Relaxed structures: Ti2Ni3Cu

Films of Ti2Ni3Cu with (11-20) faces were cut to different thicknesses. Each has the bulk's composition, and bare surfaces. The in-plane lattice was held at the bulk's, and all atoms relaxed.

Ti2Ni3Cu (P-3m1), relaxed in r2SCAN+rVV10 (our DFT code):
{"group": "P-3m1", "cell": {"a": 4.132, "c": 4.977}, "sites": [["Cu", "1b", 0, 0, 0.5], ["Ni", "1a", 0, 0, 0], ["Ni", "2d", "1/3", "2/3", 0.7134], ["Ti", "2d", "1/3", "2/3", 0.2044]]}

Ti2Ni3Cu (P-3m1), relaxed in LDA (CP2K):
{"group": "P-3m1", "cell": {"a": 4.086, "c": 4.91}, "sites": [["Cu", "1b", 0, 0, 0.5], ["Ni", "1a", 0, 0, 0], ["Ni", "2d", "1/3", "2/3", 0.7187], ["Ti", "2d", "1/3", "2/3", 0.2081]]}

The (11-20) surface of Ti2Ni3Cu (P-3m1), 4.1 Å film, relaxed in r2SCAN (our DFT code):
12
Lattice="4.9922 0 0 0 7.1816 0 0 0 15.0646" pbc="T T F"
Ti 3.898 1.197 6.478
Ni 1.353 1.392 6.533
Ni 3.639 5.789 6.533
Ti 1.094 5.985 6.478
Cu 2.496 3.591 6.669
Ni 0 3.591 6.788
Ni 0 0 8.277
Cu 2.496 0 8.396
Ni 3.639 2.199 8.531
Ni 1.353 4.983 8.531
Ti 1.094 2.394 8.587
Ti 3.898 4.787 8.587

The (11-20) surface of Ti2Ni3Cu (P-3m1), 4.1 Å film, relaxed in PBEsol (our DFT code):
12
Lattice="4.9656 0 0 0 7.1522 0 0 0 15.0646" pbc="T T F"
Ti 3.866 1.197 6.481
Ni 1.337 1.384 6.527
Ni 3.629 5.769 6.527
Ti 1.1 5.955 6.481
Cu 2.483 3.576 6.682
Ni 0 3.576 6.798
Ni 0 0 8.267
Cu 2.483 0 8.383
Ni 3.629 2.193 8.538
Ni 1.337 4.96 8.538
Ti 1.1 2.379 8.584
Ti 3.866 4.774 8.584

The (11-20) surface of Ti2Ni3Cu (P-3m1), 4.1 Å film, relaxed in r2SCAN+rVV10 (our DFT code):
12
Lattice="4.9768 0 0 0 7.1578 0 0 0 15.0646" pbc="T T F"
Ti 3.885 1.19 6.467
Ni 1.35 1.389 6.539
Ni 3.627 5.769 6.539
Ti 1.092 5.967 6.467
Cu 2.488 3.579 6.673
Ni 0 3.579 6.793
Ni 0 0 8.272
Cu 2.488 0 8.392
Ni 3.627 2.19 8.526
Ni 1.35 4.967 8.526
Ti 1.092 2.389 8.597
Ti 3.885 4.769 8.597

The (11-20) surface of Ti2Ni3Cu (P-3m1), 4.1 Å film, relaxed in LDA (CP2K):
12
Lattice="4.9139 0 0 0 7.075 0 0 0 15.0646" pbc="T T F"
Ti 3.807 1.184 6.484
Ni 1.307 1.366 6.536
Ni 3.607 5.709 6.536
Ti 1.107 5.891 6.484
Cu 2.457 3.538 6.673
Ni 0 3.538 6.815
Ni 0 0 8.25
Cu 2.457 0 8.392
Ni 3.607 2.171 8.528
Ni 1.307 4.904 8.528
Ti 1.107 2.353 8.581
Ti 3.807 4.722 8.581

The (11-20) surface of Ti2Ni3Cu (P-3m1), 8.3 Å film, relaxed in r2SCAN (our DFT code):
24
Lattice="4.9922 0 0 0 7.1816 0 0 0 19.1937" pbc="T T F"
Ti 4.021 1.228 6.424
Ti 0.971 5.953 6.424
Ni 1.499 1.199 6.642
Cu 2.496 3.591 6.586
Ni 3.493 5.982 6.642
Ni 0 3.591 6.705
Ni 0 0 8.455
Ni 3.544 2.285 8.52
Ni 1.448 4.897 8.52
Cu 2.496 0 8.614
Ti 1.01 2.438 8.582
Ti 3.983 4.743 8.582
Ti 3.983 1.153 10.611
Cu 2.496 3.591 10.579
Ti 1.01 6.029 10.611
Ni 1.448 1.306 10.674
Ni 0 3.591 10.739
Ni 3.544 5.876 10.674
Ni 0 0 12.488
Cu 2.496 0 12.608
Ni 3.493 2.392 12.552
Ni 1.499 4.79 12.552
Ti 0.971 2.363 12.77
Ti 4.021 4.819 12.77

The (11-20) surface of Ti2Ni3Cu (P-3m1), 8.3 Å film, relaxed in PBEsol (our DFT code):
24
Lattice="4.9656 0 0 0 7.1522 0 0 0 19.1937" pbc="T T F"
Ti 3.981 1.223 6.44
Ti 0.984 5.93 6.44
Ni 1.469 1.212 6.637
Cu 2.483 3.576 6.599
Ni 3.497 5.94 6.637
Ni 0 3.576 6.711
Ni 0 0 8.445
Ni 3.531 2.279 8.526
Ni 1.434 4.873 8.526
Cu 2.483 0 8.603
Ti 1.009 2.428 8.588
Ti 3.957 4.724 8.588
Ti 3.957 1.148 10.606
Cu 2.483 3.576 10.591
Ti 1.009 6.004 10.606
Ni 1.434 1.297 10.668
Ni 0 3.576 10.749
Ni 3.531 5.856 10.668
Ni 0 0 12.483
Cu 2.483 0 12.594
Ni 3.497 2.364 12.557
Ni 1.469 4.788 12.557
Ti 0.984 2.354 12.753
Ti 3.981 4.799 12.753

The (11-20) surface of Ti2Ni3Cu (P-3m1), 8.3 Å film, relaxed in r2SCAN+rVV10 (our DFT code):
24
Lattice="4.9768 0 0 0 7.1578 0 0 0 19.1937" pbc="T T F"
Ti 4.014 1.227 6.417
Ti 0.963 5.931 6.417
Cu 2.488 3.579 6.591
Ni 1.505 1.189 6.651
Ni 0 3.579 6.712
Ni 3.472 5.969 6.651
Ni 0 0 8.459
Ni 3.534 2.274 8.516
Ni 1.443 4.884 8.516
Cu 2.488 0 8.625
Ti 1.01 2.43 8.587
Ti 3.967 4.728 8.587
Ti 3.967 1.149 10.606
Cu 2.488 3.579 10.569
Ti 1.01 6.009 10.606
Ni 1.443 1.305 10.677
Ni 0 3.579 10.735
Ni 3.534 5.853 10.677
Ni 0 0 12.482
Ni 3.472 2.39 12.543
Ni 1.505 4.768 12.543
Cu 2.488 0 12.602
Ti 0.963 2.352 12.776
Ti 4.014 4.806 12.776

The (11-20) surface of Ti2Ni3Cu (P-3m1), 8.3 Å film, relaxed in LDA (CP2K):
24
Lattice="4.9139 0 0 0 7.075 0 0 0 19.1937" pbc="T T F"
Ti 3.922 1.207 6.472
Ti 0.992 5.868 6.472
Cu 2.457 3.538 6.618
Ni 1.429 1.204 6.664
Ni 0 3.538 6.747
Ni 3.485 5.871 6.664
Ni 0 0 8.462
Ni 3.51 2.257 8.54
Ni 1.404 4.818 8.54
Cu 2.457 0 8.605
Ti 1.012 2.4 8.598
Ti 3.902 4.675 8.598
Ti 3.902 1.137 10.595
Cu 2.457 3.538 10.589
Ti 1.012 5.938 10.595
Ni 1.404 1.28 10.653
Ni 0 3.538 10.732
Ni 3.51 5.795 10.653
Ni 0 0 12.447
Ni 3.485 2.333 12.53
Ni 1.429 4.742 12.53
Cu 2.457 0 12.576
Ti 0.992 2.33 12.722
Ti 3.922 4.745 12.722
